Computed properties of CrFe2Al (F-43m)

This crystal was built from MnFe2Al (F-43m) by replacing Mn by Cr.

Method
The geometry is from r2SCAN (VASP, 500 eV cutoff) under symmetry constraints. Values from the machine-learned potential SevenNet-0 and SCAN (VASP) follow a separate relaxation.

Computing times, on virtual CPUs of a shared Intel Xeon server
Method | k-points | One run
r2SCAN (VASP) | 12×12×12 | not given
r2SCAN+SOC (VASP) | 12×12×12 | not given
SCAN (VASP) | 12×12×12 | not given
r2SCAN-L (VASP) | 12×12×12 | not given
RPA@PBEsol (VASP) | n/a | not given
SevenNet-0 | n/a | under 1 s on 1 CPU
PBEsol+DMFT (w2dynamics) | 18×18×18 | 10 min on 8 CPUs
One run is the wall time to compute the 4-atom cell from scratch, at fixed geometry with those k-points, plus any analysis of its bands, orbitals and charges, which differs between methods. The RPA's time for a cell covers about twenty starts of its program, on the primitive cell and several k-meshes, which count as one run. DMFT's k-points and times are for primitive cells, which can have fewer atoms, and one run covers its bands and all the iterations of its loop.

r2SCAN tends to overstate a metal's moments. Bulk CrFe2Al was computed with parallel spins. At its relaxed geometry under PBEsol, one antiparallel start ends about 25 meV per magnetic atom higher, and no other order was tried. That test may not hold for r2SCAN, which finds much larger moments.

Properties
Method | Formation energy (eV/atom) | Spin moment per atom (μB) | Volume per atom (Å³) | Bulk modulus (GPa)
r2SCAN | 0.030 | 1.88 | 12.65 | 117
SevenNet-0 | −0.154 | n/a | 12.33 | 129
SCAN | −0.062 | 1.77 | 12.31 | n/a

It has no band gap in r2SCAN, and the states at the Fermi level are mainly Fe d and Cr d. The hybrid HSE06 in the program VASP has no result, as it failed a test of convergence. Dynamical mean-field theory (PBEsol+DMFT in w2dynamics; U = 4.5 eV and J = 0.7 eV on Cr d; U = 6.6 eV and J = 0.82 eV on Fe d) describes the paramagnet at 600 K. Such results depend on U and J. The paramagnet is a bad metal, in which d electrons of Fe scatter too strongly to form quasiparticles, so it has no mass enhancement. It has unscreened d moments of up to 2.2 μB.

Experiment
The measured saturation moment per atom is 0.3952 μB at 2 K (Yadav et al., 2019; on samples of about this composition whose sites are disordered; it includes the orbital moment), while r2SCAN gives 1.88 μB.

Stability
At 0 K, PBEsol in the program VASP finds no imaginary vibration at the zone centre. In r2SCAN it is unstable against its elements. The RPA's numerical error is about 5 meV per atom in a crystal with a clear gap and 15 in one without (40 in a magnetic metal), or at times three times that, so it doesn't resolve smaller differences. Its formation energies count from magnetic elements whose own energies can be 0.1 to 0.2 eV per atom off. In RPA@PBEsol (VASP), at the r2SCAN geometry and so with some strain energy, this crystal's formation energy from the elements is −0.097 eV/atom.

Structure
The crystal is cubic (F-43m). Its primitive cell in extended XYZ format, in Å:
4
Lattice="0 2.9357 2.9357 2.9357 0 2.9357 2.9357 2.9357 0" pbc="T T T"
Al 1.468 1.468 1.468
Cr 2.936 2.936 2.936
Fe 0 0 0
Fe 4.404 4.404 4.404